Relaxed structures from a DFT study of interstitial Ru in HfO2 (P21/c)

They can include metastable forms and reference structures, such as a clean host or a free molecule. Learned potentials proposed many of the starting structures, and made any amorphous part.

A periodic cell (Hf48O96Ru, charge +4, atomic moments summing to 1.9 μB), relaxed in r2SCAN:
145
Lattice="-4.249 10.3634 -5.2171 -4.249 -10.3634 -5.2171 -6.8419 0 10.4537" pbc="T T T"
Hf -7.898 0.297 -8.705
O -8.716 -1.315 -7.735
O -6.856 -4.278 -7.04
O -6.909 0.874 -7.007
Hf -10.346 -0.214 -6.67
Hf -8.02 -2.789 -6.285
Hf -8.05 2.444 -6.245
O -6.31 -1.7 -6.071
O -6.313 3.48 -6.015
O -4.569 -9.047 -5.273
O -4.495 -3.915 -5.331
O -9.601 1.253 -5.284
O -4.496 1.273 -5.315
O -4.463 6.519 -5.317
O -9.124 -1.252 -5.136
O -7.292 -3.441 -4.416
O -7.272 1.762 -4.397
O -7.316 6.934 -4.364
Hf -10.675 -2.443 -4.176
Hf -5.649 -7.513 -4.133
Hf -5.553 -2.382 -4.142
Hf -5.548 2.842 -4.119
Hf -5.667 7.94 -4.084
Hf -8.379 0.214 -3.751
Hf -8.475 -4.969 -3.693
Hf -3.367 -4.947 -3.671
Hf -3.353 0.229 -3.683
Hf -8.487 5.378 -3.671
Hf -3.337 5.425 -3.699
O -6.683 -0.839 -3.455
O -6.756 -6.013 -3.407
O -11.816 -0.874 -3.413
O -6.744 4.333 -3.416
O -10.042 -3.872 -2.71
O -4.914 -3.826 -2.708
O -10.009 1.316 -2.685
O -4.915 1.353 -2.709
O -4.924 6.524 -2.708
O -5.065 -8.948 -2.63
O -9.411 -1.415 -2.573
O -4.433 -6.491 -2.494
O -4.398 -1.328 -2.484
O -9.552 3.84 -2.496
O -4.424 3.872 -2.496
O -7.721 -4.35 -1.796
O -2.595 -4.278 -1.785
O -7.736 0.829 -1.809
O -2.601 0.888 -1.795
O -7.732 6.031 -1.788
Hf -10.827 -0.296 -1.715
O -12.89 0.815 -1.711
Hf -6.001 -5.394 -1.511
Hf -5.986 -0.22 -1.521
Hf -5.988 4.986 -1.534
Hf -8.827 -2.85 -1.071
Hf -3.773 -2.78 -1.083
Hf -8.808 2.424 -1.12
Hf -3.812 2.384 -1.081
Hf -8.928 7.522 -1.086
O -12.229 -1.709 -0.853
O -7.184 -6.922 -0.788
O -7.132 -1.751 -0.815
O -7.159 3.43 -0.84
O -2.1 3.494 -0.801
O -7.204 8.603 -0.807
O -1.916 -1.711 -0.743
O -10.454 -3.946 -0.095
O -5.317 -3.918 -0.112
O -5.391 1.251 -0.107
O -10.474 6.392 -0.092
O -5.347 6.438 -0.112
Ru -12.784 0 0.018
O -10.895 1.006 0.008
O -9.98 -6.448 0.127
O -4.879 -6.438 0.125
O -9.907 -1.316 0.07
O -4.836 -1.251 0.12
O -10.012 3.845 0.113
O -4.91 3.919 0.125
O -8.127 -3.493 0.815
O -13.223 -3.421 0.797
O -8.311 1.712 0.756
O -3.094 1.751 0.828
O -8.162 6.884 0.811
O -8.166 -8.663 0.868
O -13.338 1.71 0.887
Hf -6.455 -7.574 1.082
Hf -11.436 -2.521 1.099
Hf -6.414 -2.384 1.094
Hf -6.454 2.78 1.096
Hf -11.541 2.85 1.157
Hf -9.294 -4.995 1.54
Hf -4.241 0.22 1.534
Hf -9.329 5.381 1.529
Hf -9.343 0.157 1.575
O -12.676 -0.815 1.745
O -7.619 -6.086 1.836
O -7.625 -0.887 1.808
O -2.491 -0.829 1.822
O -12.749 4.301 1.842
O -7.63 4.278 1.799
O -10.873 -3.87 2.517
O -5.802 -3.872 2.509
O -5.829 1.328 2.497
O -10.901 6.506 2.515
O -10.925 1.349 2.551
O -10.444 -6.493 2.733
O -10.458 -1.352 2.723
O -5.311 -1.352 2.722
O -5.312 3.826 2.721
O -10.416 3.858 2.735
O -10.392 9.015 2.7
O -8.592 -4.338 3.442
O -8.607 0.85 3.422
O -8.568 6.062 3.408
O -3.545 0.839 3.468
Hf -12.024 -5.368 3.71
Hf -6.889 -5.425 3.713
Hf -6.873 -0.228 3.697
Hf -6.86 4.947 3.685
Hf -11.988 4.982 3.721
Hf -11.959 -0.17 3.766
Hf -9.776 7.513 4.093
Hf -9.881 -7.843 4.151
Hf -9.749 -2.818 4.167
Hf -9.757 2.382 4.152
Hf -4.673 2.382 4.155
O -8.045 -1.732 4.428
O -8.04 3.453 4.415
O -8.094 -6.942 4.453
O -6.227 1.236 5.125
O -10.424 9.357 5.244
O -10.864 -6.417 5.345
O -5.731 -1.273 5.328
O -10.842 -1.236 5.342
O -10.844 3.972 5.341
O -9.023 1.732 6.039
O -9.029 -3.453 6.052
Hf -7.312 -2.381 6.315
Hf -7.32 2.818 6.3
Hf -5.11 0.17 6.701
O -8.462 -0.851 7.046
O -8.476 4.338 7.026
O -6.61 1.353 7.744
Hf -7.725 -0.157 8.893

A periodic cell (Hf48O96Ru), relaxed in r2SCAN:
145
Lattice="-4.249 10.3634 -5.2171 -4.249 -10.3634 -5.2171 -6.8419 0 10.4537" pbc="T T T"
Hf -7.803 0.154 -8.838
O -8.753 -1.353 -7.675
O -6.86 -4.305 -7.028
O -6.914 0.833 -6.99
Hf -10.303 -0.215 -6.704
Hf -8.033 -2.812 -6.293
Hf -8.04 2.377 -6.307
O -6.319 -1.726 -6.022
O -6.312 3.456 -6.034
O -4.606 -9.096 -5.296
O -4.489 -3.916 -5.345
O -9.6 1.253 -5.325
O -4.491 1.26 -5.336
O -4.498 6.417 -5.329
O -9.125 -1.258 -5.107
O -4.17 9.031 -5.07
O -7.295 -3.456 -4.405
O -7.279 1.737 -4.417
O -7.338 6.875 -4.422
Hf -5.598 -7.549 -4.126
Hf -10.681 -2.398 -4.139
Hf -5.564 -2.382 -4.139
Hf -5.563 2.818 -4.134
Hf -5.652 7.954 -4.116
Hf -8.469 -4.964 -3.684
Hf -3.342 -4.965 -3.697
Hf -8.414 0.215 -3.735
Hf -3.355 0.216 -3.689
Hf -8.488 5.38 -3.682
Hf -3.346 5.41 -3.704
O -6.759 -6.042 -3.406
O -11.83 -0.873 -3.418
O -6.718 -0.861 -3.431
O -6.756 4.307 -3.409
O -9.974 1.332 -2.763
O -5.018 -9 -2.679
O -10.043 -3.856 -2.712
O -4.929 -3.855 -2.731
O -4.922 1.34 -2.726
O -4.924 6.508 -2.723
O -4.433 -6.512 -2.497
O -9.465 -1.376 -2.537
O -4.438 -1.342 -2.499
O -9.558 3.842 -2.484
O -4.435 3.854 -2.496
O -12.721 0.964 -1.852
O -7.722 -4.329 -1.796
O -2.62 -4.32 -1.804
O -7.704 0.861 -1.812
O -2.624 0.868 -1.797
O -7.726 6.051 -1.801
Hf -10.929 -0.189 -1.637
Hf -6.007 -5.407 -1.522
Hf -5.996 -0.221 -1.519
Hf -5.997 4.975 -1.527
Hf -8.878 -2.827 -1.077
Hf -3.815 -2.823 -1.095
Hf -8.834 2.398 -1.087
Hf -3.793 2.378 -1.081
Hf -8.915 7.542 -1.073
O -7.187 -6.91 -0.798
O -12.265 -1.714 -0.823
O -7.163 -1.738 -0.81
O -2.135 -1.73 -0.814
O -7.149 3.481 -0.784
O -2.085 3.473 -0.807
O -7.199 8.625 -0.794
O -10.468 -3.929 -0.099
O -5.383 -3.942 -0.11
O -10.305 1.286 -0.148
O -5.36 1.256 -0.113
O -10.482 6.441 -0.097
O -5.356 6.441 -0.112
O -9.987 -6.443 0.141
O -4.874 -6.448 0.119
O -9.905 -1.281 0.086
O -4.879 -1.261 0.126
Ru -12.715 0.149 0.082
O -9.977 3.94 0.124
O -4.855 3.938 0.123
O -8.15 -8.658 0.807
O -8.151 -3.479 0.818
O -13.258 -3.437 0.814
O -8.103 1.729 0.828
O -3.078 1.74 0.824
O -8.159 6.892 0.814
O -13.413 1.893 0.976
Hf -6.444 -7.558 1.083
Hf -11.51 -2.377 1.081
Hf -6.44 -2.382 1.095
Hf -11.55 2.794 1.096
Hf -6.422 2.822 1.109
Hf -9.329 -4.976 1.546
Hf -9.317 0.225 1.511
Hf -4.235 0.219 1.529
Hf -9.339 5.399 1.543
O -7.619 -6.066 1.826
O -7.612 -0.874 1.809
O -2.527 -0.864 1.816
O -7.617 4.32 1.825
O -12.693 4.354 1.805
O -12.811 -0.921 1.885
O -5.797 -3.859 2.509
O -10.893 -3.842 2.5
O -10.901 1.331 2.507
O -5.794 1.339 2.512
O -10.902 6.532 2.519
O -10.434 -1.324 2.71
O -5.313 -1.343 2.74
O -10.412 3.841 2.738
O -5.304 3.851 2.744
O -10.426 -6.527 2.751
O -10.405 9.044 2.764
O -8.597 -4.322 3.439
O -8.588 0.869 3.42
O -3.512 0.856 3.438
O -8.598 6.065 3.439
Hf -11.99 -5.396 3.709
Hf -6.88 -5.415 3.721
Hf -11.997 -0.204 3.723
Hf -6.875 -0.216 3.704
Hf -11.987 4.962 3.706
Hf -6.884 4.966 3.711
Hf -9.767 -2.8 4.139
Hf -9.759 2.372 4.147
Hf -4.664 2.375 4.149
Hf -9.801 -7.986 4.198
Hf -9.792 7.564 4.162
O -8.057 -6.923 4.444
O -8.048 -1.718 4.424
O -8.041 3.453 4.435
O -6.224 1.25 5.132
O -10.87 -6.421 5.344
O -10.847 -1.248 5.339
O -5.737 -1.257 5.359
O -10.839 3.922 5.352
O -9.033 -3.442 6.037
O -9.018 1.715 6.044
Hf -7.311 -2.369 6.324
Hf -7.301 2.799 6.334
Hf -5.083 0.209 6.758
O -8.477 -0.868 7.048
O -8.475 4.318 7.031
O -6.634 1.316 7.761
Hf -7.759 -0.228 8.958

A periodic cell (Hf48O96Ru, charge -2), relaxed in r2SCAN:
145
Lattice="-4.249 10.3634 -5.2171 -4.249 -10.3634 -5.2171 -6.8419 0 10.4537" pbc="T T T"
Hf -7.585 0.245 -8.926
O -8.688 -1.332 -7.708
O -6.874 -4.319 -7.02
O -6.854 0.896 -7.034
Hf -10.251 -0.217 -6.742
Hf -8.031 -2.802 -6.302
Hf -8.026 2.393 -6.298
O -6.323 -1.707 -6.039
O -6.339 3.492 -5.961
O -4.534 -3.932 -5.358
O -4.513 -9.11 -5.332
O -9.597 1.259 -5.34
O -4.504 1.285 -5.338
O -4.496 6.44 -5.304
O -9.128 -1.259 -5.101
O -7.296 -3.447 -4.411
O -7.298 1.722 -4.407
O -7.3 6.917 -4.408
Hf -5.593 -7.56 -4.135
Hf -10.71 -2.39 -4.133
Hf -5.559 -2.369 -4.143
Hf -5.581 2.832 -4.132
Hf -5.571 7.982 -4.138
Hf -8.473 -4.957 -3.694
Hf -3.438 -5.002 -3.69
Hf -8.464 0.208 -3.696
Hf -3.372 0.248 -3.696
Hf -8.478 5.4 -3.686
Hf -3.366 5.405 -3.703
O -6.761 -6.038 -3.422
O -11.856 -0.873 -3.421
O -6.742 -0.877 -3.426
O -6.751 4.329 -3.403
O -4.92 -9.03 -2.731
O -10.04 -3.847 -2.722
O -4.988 -3.821 -2.698
O -10.038 1.317 -2.733
O -4.935 1.346 -2.722
O -4.928 6.524 -2.716
O -4.503 -6.523 -2.478
O -9.55 -1.34 -2.489
O -4.426 -1.322 -2.503
O -9.528 3.824 -2.538
O -4.441 3.857 -2.493
O -7.745 -4.319 -1.796
O -2.639 -4.33 -1.792
O -12.873 0.778 -1.789
O -7.709 0.836 -1.819
O -2.637 0.882 -1.784
O -7.724 6.047 -1.794
Hf -6.025 -5.392 -1.511
Hf -11.112 -0.217 -1.514
Hf -6.002 -0.224 -1.526
Hf -6.011 4.966 -1.517
Hf -8.902 -2.804 -1.079
Hf -3.782 -2.815 -1.099
Hf -8.883 2.368 -1.106
Hf -3.811 2.381 -1.079
Hf -8.907 7.542 -1.059
O -12.163 3.198 -1.024
O -7.185 -6.913 -0.807
O -12.254 -1.735 -0.789
O -7.172 -1.729 -0.805
O -2.056 -1.726 -0.824
O -7.12 3.41 -0.835
O -2.101 3.463 -0.811
O -7.182 8.635 -0.813
O -10.46 -3.927 -0.104
O -5.358 -3.925 -0.104
O -10.422 1.217 -0.118
O -5.35 1.239 -0.109
O -5.354 6.439 -0.115
O -9.981 -6.439 0.119
O -4.876 -6.431 0.109
O -9.961 -1.27 0.137
O -4.867 -1.265 0.121
O -9.749 3.84 0.052
O -4.867 3.932 0.126
O -8.158 -8.638 0.823
O -13.261 -3.453 0.849
O -8.147 -3.458 0.792
O -13.258 1.702 0.759
O -8.112 1.676 0.795
O -3.061 1.726 0.817
O -8.165 6.886 0.807
Hf -11.502 2.874 0.991
Hf -6.437 -7.547 1.094
Hf -11.536 -2.372 1.111
Hf -6.436 -2.382 1.098
Hf -6.444 2.806 1.091
Hf -9.332 -4.952 1.525
Hf -9.325 0.226 1.535
Hf -4.224 0.209 1.53
Hf -9.402 5.356 1.551
O -7.618 -6.035 1.769
O -12.718 -0.862 1.814
O -7.608 -0.884 1.824
O -2.494 -0.861 1.796
O -7.615 4.286 1.817
O -12.954 4.027 1.986
O -10.914 -3.845 2.505
O -5.776 -3.848 2.507
O -10.872 1.348 2.502
O -5.781 1.332 2.503
O -10.783 6.672 2.636
O -10.406 -6.495 2.735
O -10.41 -1.335 2.748
O -5.293 -1.338 2.738
O -5.288 3.841 2.729
O -10.369 3.838 2.783
O -8.572 -4.248 3.357
O -8.573 0.867 3.432
O -3.475 0.866 3.424
O -8.562 6.047 3.452
Hf -11.99 -5.406 3.705
Hf -6.907 -5.45 3.714
Hf -11.978 -0.19 3.694
Hf -6.865 -0.219 3.707
Hf -11.985 4.968 3.658
Hf -6.88 4.96 3.691
Hf -9.745 -8.009 4.123
Hf -9.765 2.374 4.143
Hf -4.655 2.375 4.143
Hf -9.764 -2.792 4.165
Hf -9.739 7.579 4.185
O -8.04 -1.71 4.443
O -8.034 3.448 4.424
O -6.249 -3.884 5.115
O -6.225 1.262 5.115
O -10.896 -6.478 5.326
O -10.882 -1.2 5.327
O -5.72 -1.238 5.35
O -10.843 3.926 5.353
O -10.845 9.117 5.364
Ru -7.868 -4.854 6.09
O -9.034 1.749 6.053
O -9.25 -3.159 6.169
Hf -7.301 2.822 6.312
Hf -7.318 -2.28 6.381
Hf -5.08 0.217 6.756
O -8.464 -0.749 7.044
O -8.481 4.32 7.03
O -6.649 1.37 7.729
O -6.171 -1.262 7.982
Hf -7.744 -0.186 8.945

A periodic cell (Hf48O96Ru, charge -1, atomic moments summing to 1 μB), relaxed in r2SCAN:
145
Lattice="-4.249 10.3634 -5.2171 -4.249 -10.3634 -5.2171 -6.8419 0 10.4537" pbc="T T T"
Hf -7.578 0.236 -8.93
O -8.679 -1.332 -7.716
O -6.861 -4.312 -7.03
O -6.848 0.893 -7.037
Hf -10.243 -0.217 -6.751
Hf -8.025 -2.803 -6.309
Hf -8.029 2.381 -6.302
O -6.316 -1.71 -6.041
O -6.34 3.477 -5.958
O -4.52 -3.931 -5.353
O -4.498 -9.102 -5.334
O -9.593 1.255 -5.347
O -4.497 1.283 -5.341
O -4.488 6.434 -5.34
O -9.119 -1.261 -5.107
O -7.288 -3.451 -4.416
O -7.295 1.716 -4.408
O -7.284 6.917 -4.418
Hf -5.557 -2.366 -4.151
Hf -5.584 -7.556 -4.134
Hf -10.698 -2.39 -4.138
Hf -5.576 2.816 -4.122
Hf -5.557 7.988 -4.147
Hf -8.467 -4.957 -3.696
Hf -3.448 -4.983 -3.656
Hf -8.455 0.199 -3.701
Hf -3.369 0.25 -3.702
Hf -8.454 5.399 -3.705
Hf -3.354 5.403 -3.707
O -6.753 -6.037 -3.421
O -11.855 -0.878 -3.422
O -6.734 -0.881 -3.426
O -6.736 4.326 -3.412
O -4.911 -9.026 -2.735
O -10.041 -3.85 -2.725
O -4.976 -3.823 -2.701
O -10.024 1.313 -2.741
O -4.926 1.34 -2.722
O -4.917 6.522 -2.732
O -4.494 -6.516 -2.477
O -9.545 -1.347 -2.492
O -4.415 -1.325 -2.512
O -9.508 3.815 -2.545
O -4.429 3.852 -2.494
O -7.743 -4.319 -1.796
O -2.633 -4.343 -1.784
O -12.838 0.83 -1.807
O -7.696 0.822 -1.821
O -2.625 0.88 -1.788
O -7.714 6.044 -1.806
Hf -6.026 -5.391 -1.508
Hf -11.109 -0.224 -1.523
Hf -5.991 -0.234 -1.528
Hf -5.998 4.964 -1.522
Hf -8.902 -2.809 -1.077
Hf -3.771 -2.807 -1.1
Hf -8.861 2.347 -1.114
Hf -3.794 2.381 -1.08
Hf -8.883 7.548 -1.079
O -12.219 3.324 -0.925
O -7.18 -6.912 -0.809
O -12.278 -1.731 -0.801
O -7.169 -1.737 -0.805
O -2.045 -1.725 -0.836
O -7.111 3.408 -0.841
O -2.079 3.463 -0.811
O -7.172 8.639 -0.817
O -10.463 -3.93 -0.108
O -5.345 -3.925 -0.112
O -10.424 1.225 -0.127
O -5.337 1.236 -0.113
O -5.347 6.438 -0.121
O -9.748 3.832 0.031
O -9.973 -6.435 0.123
O -4.869 -6.434 0.104
O -9.972 -1.271 0.127
O -4.856 -1.269 0.112
O -4.856 3.929 0.124
O -8.145 -8.64 0.807
O -13.266 -3.456 0.815
O -8.149 -3.462 0.813
O -13.237 1.686 0.759
O -8.107 1.673 0.788
O -3.048 1.728 0.814
O -8.155 6.885 0.795
Hf -11.484 2.851 1.017
Hf -6.423 -7.558 1.081
Hf -11.542 -2.377 1.097
Hf -6.429 -2.383 1.089
Hf -6.431 2.799 1.082
Hf -9.322 -4.965 1.54
Hf -9.319 0.22 1.527
Hf -4.211 0.208 1.522
Hf -9.364 5.341 1.517
O -7.599 -6.047 1.783
O -12.716 -0.872 1.813
O -7.602 -0.884 1.815
O -2.484 -0.864 1.786
O -7.607 4.278 1.811
O -12.946 4.031 1.979
O -5.763 -3.855 2.486
O -10.896 -3.844 2.504
O -10.865 1.341 2.5
O -5.773 1.329 2.496
O -10.882 6.597 2.52
O -10.407 -6.504 2.736
O -10.405 -1.336 2.738
O -5.286 -1.341 2.725
O -5.291 3.843 2.73
O -10.412 9.073 2.745
O -10.382 3.836 2.776
O -8.576 -4.306 3.43
O -8.565 0.871 3.423
O -3.468 0.865 3.414
O -8.588 6.045 3.416
Hf -11.982 -5.403 3.704
Hf -6.822 -5.442 3.676
Hf -11.974 -0.195 3.69
Hf -6.853 -0.211 3.69
Hf -11.993 4.927 3.7
Hf -6.873 4.962 3.688
Hf -9.745 -8.004 4.134
Hf -9.752 2.369 4.142
Hf -4.649 2.375 4.135
Hf -9.75 7.559 4.142
Hf -9.768 -2.788 4.156
O -8.036 -1.709 4.426
O -8.033 3.459 4.423
O -6.217 -3.889 5.076
O -6.218 1.268 5.108
O -10.87 -6.452 5.342
O -10.873 -1.201 5.319
O -5.718 -1.227 5.335
O -10.835 9.114 5.348
O -10.851 3.926 5.352
O -9.029 1.753 6.048
Ru -7.813 -4.848 6.093
O -9.248 -3.157 6.17
Hf -7.321 -2.24 6.343
Hf -7.294 2.821 6.311
Hf -5.065 0.231 6.748
O -8.449 -0.734 7.03
O -8.473 4.322 7.027
O -6.636 1.36 7.725
Hf -7.733 -0.182 8.94

A periodic cell (Hf48O96Ru, charge +1, atomic moments summing to 1 μB), relaxed in r2SCAN:
145
Lattice="-4.249 10.3634 -5.2171 -4.249 -10.3634 -5.2171 -6.8419 0 10.4537" pbc="T T T"
Hf -7.81 0.204 -8.758
O -8.745 -1.331 -7.672
O -6.855 -4.3 -7.029
O -6.908 0.859 -6.981
Hf -10.316 -0.216 -6.689
Hf -8.031 -2.811 -6.289
Hf -8.048 2.404 -6.277
O -6.32 -1.716 -6.02
O -6.315 3.465 -6.02
O -4.555 -9.09 -5.283
O -4.489 -3.917 -5.341
O -9.601 1.256 -5.314
O -4.49 1.259 -5.336
O -4.496 6.431 -5.331
O -9.123 -1.256 -5.108
O -7.293 -3.454 -4.406
O -7.278 1.746 -4.403
O -7.307 6.9 -4.405
Hf -5.601 -7.535 -4.128
Hf -10.675 -2.406 -4.146
Hf -5.562 -2.379 -4.135
Hf -5.557 2.821 -4.126
Hf -5.612 7.977 -4.125
Hf -8.471 -4.967 -3.686
Hf -3.353 -4.957 -3.692
Hf -8.407 0.216 -3.734
Hf -3.35 0.215 -3.685
Hf -8.473 5.394 -3.679
Hf -3.347 5.406 -3.698
O -6.755 -6.035 -3.407
O -11.817 -0.864 -3.437
O -6.71 -0.855 -3.429
O -6.747 4.317 -3.41
O -5.018 -8.982 -2.66
O -10.042 -3.86 -2.712
O -4.923 -3.846 -2.724
O -9.979 1.329 -2.75
O -4.915 1.34 -2.721
O -4.917 6.524 -2.723
O -4.433 -6.504 -2.492
O -9.457 -1.382 -2.545
O -4.425 -1.337 -2.491
O -9.558 3.839 -2.481
O -4.432 3.856 -2.491
O -7.721 -4.329 -1.797
O -2.611 -4.309 -1.803
O -7.722 0.849 -1.798
O -12.735 0.938 -1.848
O -2.609 0.874 -1.794
O -7.728 6.046 -1.794
Hf -10.914 -0.205 -1.665
Hf -6.004 -5.398 -1.518
Hf -5.996 -0.22 -1.517
Hf -6.003 4.969 -1.525
Hf -8.873 -2.83 -1.076
Hf -3.792 -2.809 -1.085
Hf -8.864 2.386 -1.078
Hf -3.792 2.378 -1.08
Hf -8.917 7.542 -1.078
O -12.237 -1.782 -0.873
O -7.183 -6.908 -0.797
O -7.158 -1.74 -0.809
O -2.076 -1.725 -0.802
O -7.169 3.463 -0.798
O -2.08 3.476 -0.801
O -7.197 8.618 -0.801
O -10.462 -3.936 -0.098
O -5.356 -3.931 -0.11
O -10.436 1.271 -0.124
O -5.361 1.255 -0.111
O -10.478 6.437 -0.1
O -5.353 6.438 -0.113
Ru -12.777 0.006 0.018
O -9.986 -6.446 0.138
O -4.872 -6.439 0.126
O -9.919 -1.274 0.079
O -4.866 -1.256 0.124
O -9.978 3.933 0.128
O -4.871 3.93 0.123
O -8.152 -8.651 0.814
O -13.256 -3.454 0.798
O -8.145 -3.478 0.814
O -8.15 1.724 0.815
O -3.068 1.739 0.822
O -8.158 6.896 0.815
O -13.332 1.79 0.912
Hf -6.444 -7.553 1.084
Hf -11.516 -2.408 1.077
Hf -6.434 -2.379 1.093
Hf -11.523 2.841 1.12
Hf -6.434 2.809 1.098
Hf -9.324 -4.973 1.541
Hf -9.329 0.211 1.519
Hf -4.231 0.219 1.53
Hf -9.325 5.4 1.534
O -7.62 -6.065 1.826
O -7.616 -0.874 1.807
O -2.505 -0.85 1.811
O -12.719 4.327 1.821
O -7.615 4.309 1.817
O -12.827 -0.934 1.879
O -5.794 -3.857 2.505
O -10.894 -3.845 2.501
O -10.923 1.327 2.495
O -5.801 1.337 2.505
O -10.902 6.521 2.511
O -10.423 -6.519 2.749
O -10.443 -1.326 2.708
O -5.312 -1.341 2.735
O -10.414 3.844 2.739
O -5.303 3.845 2.738
O -10.393 9.038 2.757
O -8.595 -4.317 3.433
O -8.602 0.863 3.418
O -3.516 0.855 3.441
O -8.596 6.04 3.429
Hf -11.992 -5.391 3.71
Hf -6.879 -5.406 3.712
Hf -11.988 -0.207 3.727
Hf -6.876 -0.216 3.699
Hf -11.991 4.964 3.716
Hf -6.873 4.957 3.706
Hf -9.764 -2.8 4.141
Hf -4.663 2.379 4.148
Hf -9.794 7.523 4.131
Hf -9.799 -7.956 4.175
Hf -9.758 2.37 4.15
O -8.049 -1.717 4.425
O -8.041 3.449 4.431
O -8.06 -6.909 4.453
O -6.223 1.248 5.127
O -10.855 -6.427 5.348
O -10.844 -1.248 5.34
O -5.736 -1.259 5.35
O -10.838 3.927 5.35
O -10.883 9.092 5.376
O -9.028 -3.449 6.037
O -9.018 1.716 6.042
Hf -7.31 -2.37 6.317
Hf -7.304 2.8 6.327
Hf -5.081 0.207 6.741
O -8.473 4.316 7.034
O -8.466 -0.864 7.05
O -6.624 1.325 7.759
Hf -7.739 -0.211 8.949

A periodic cell (Hf48O96Ru, charge +3, atomic moments summing to 1 μB), relaxed in r2SCAN:
145
Lattice="-4.249 10.3634 -5.2171 -4.249 -10.3634 -5.2171 -6.8419 0 10.4537" pbc="T T T"
Hf -7.842 0.265 -8.705
O -8.73 -1.323 -7.721
O -6.853 -4.286 -7.036
O -6.906 0.877 -6.974
Hf -10.334 -0.212 -6.679
Hf -8.022 -2.798 -6.287
Hf -8.053 2.436 -6.247
O -6.313 -1.709 -6.05
O -6.315 3.479 -6.012
O -4.563 -9.056 -5.275
O -4.494 -3.917 -5.332
O -9.605 1.254 -5.287
O -4.495 1.27 -5.313
O -4.471 6.506 -5.321
O -9.121 -1.253 -5.134
O -7.293 -3.446 -4.411
O -7.281 1.765 -4.386
O -7.306 6.934 -4.365
Hf -10.672 -2.435 -4.174
Hf -5.627 -7.525 -4.129
Hf -5.557 -2.381 -4.138
Hf -5.551 2.835 -4.119
Hf -5.647 7.951 -4.093
Hf -8.474 -4.972 -3.69
Hf -3.364 -4.951 -3.678
Hf -8.391 0.213 -3.742
Hf -3.351 0.225 -3.681
Hf -8.484 5.385 -3.671
Hf -3.335 5.421 -3.697
O -6.754 -6.021 -3.407
O -11.82 -0.876 -3.446
O -6.69 -0.842 -3.446
O -6.743 4.334 -3.416
O -10.044 -3.87 -2.712
O -4.914 -3.829 -2.711
O -9.996 1.324 -2.699
O -4.914 1.348 -2.708
O -4.921 6.52 -2.712
O -5.04 -8.96 -2.633
O -9.437 -1.402 -2.571
O -4.433 -6.492 -2.492
O -4.401 -1.33 -2.484
O -9.555 3.845 -2.492
O -4.427 3.865 -2.492
O -7.723 -4.342 -1.796
O -2.598 -4.281 -1.787
O -7.735 0.832 -1.799
O -12.8 0.858 -1.78
O -2.6 0.882 -1.792
O -7.733 6.031 -1.788
Hf -10.883 -0.264 -1.715
Hf -6.003 -5.391 -1.515
Hf -5.99 -0.22 -1.519
Hf -5.992 4.98 -1.533
Hf -8.85 -2.838 -1.075
Hf -3.77 -2.782 -1.081
Hf -8.829 2.414 -1.111
Hf -3.804 2.381 -1.077
Hf -8.925 7.529 -1.086
O -12.234 -1.735 -0.863
O -7.183 -6.916 -0.792
O -7.14 -1.749 -0.816
O -1.934 -1.716 -0.752
O -7.17 3.431 -0.839
O -2.095 3.489 -0.798
O -7.196 8.601 -0.817
O -10.461 -3.939 -0.095
O -5.317 -3.916 -0.112
O -5.386 1.252 -0.106
O -10.475 6.4 -0.096
O -5.346 6.435 -0.115
Ru -12.784 0.001 0.017
O -10.844 1.047 -0.004
O -9.982 -6.445 0.129
O -4.881 -6.434 0.127
O -9.913 -1.307 0.071
O -4.842 -1.251 0.119
O -10.005 3.858 0.117
O -4.91 3.917 0.125
O -8.163 -8.654 0.846
O -8.132 -3.488 0.811
O -13.23 -3.439 0.793
O -8.294 1.717 0.766
O -3.087 1.75 0.829
O -8.161 6.884 0.808
O -13.334 1.736 0.897
Hf -6.454 -7.564 1.083
Hf -11.469 -2.47 1.095
Hf -6.423 -2.38 1.09
Hf -6.457 2.783 1.095
Hf -11.542 2.848 1.152
Hf -9.309 -4.982 1.538
Hf -4.238 0.221 1.532
Hf -9.329 5.384 1.528
Hf -9.355 0.165 1.562
O -7.623 -6.076 1.832
O -12.768 -0.858 1.814
O -7.627 -0.881 1.805
O -2.493 -0.83 1.813
O -12.743 4.31 1.842
O -7.629 4.282 1.8
O -10.883 -3.855 2.51
O -5.8 -3.864 2.505
O -10.93 1.344 2.55
O -5.826 1.331 2.497
O -10.901 6.509 2.511
O -10.434 -6.507 2.74
O -10.453 -1.34 2.718
O -5.313 -1.347 2.721
O -5.313 3.83 2.724
O -10.416 3.855 2.738
O -10.388 9.02 2.701
O -8.595 -4.328 3.436
O -8.607 0.856 3.419
O -8.574 6.054 3.408
O -3.538 0.843 3.459
Hf -12.009 -5.38 3.712
Hf -6.892 -5.42 3.711
Hf -6.876 -0.225 3.694
Hf -11.989 4.98 3.722
Hf -6.863 4.952 3.692
Hf -11.971 -0.182 3.758
Hf -9.776 7.517 4.098
Hf -9.849 -7.893 4.156
Hf -9.756 -2.813 4.16
Hf -9.758 2.378 4.154
Hf -4.67 2.383 4.152
O -8.049 -1.727 4.426
O -8.041 3.454 4.421
O -8.088 -6.925 4.456
O -6.226 1.241 5.125
O -10.857 -6.423 5.345
O -5.732 -1.269 5.327
O -10.843 -1.24 5.342
O -10.843 3.965 5.345
O -10.475 9.316 5.255
O -9.028 -3.453 6.046
O -9.02 1.728 6.041
Hf -7.311 -2.377 6.313
Hf -7.314 2.814 6.307
Hf -5.098 0.183 6.709
O -8.463 -0.856 7.048
O -8.474 4.328 7.032
O -6.616 1.341 7.749
Hf -7.714 -0.164 8.905
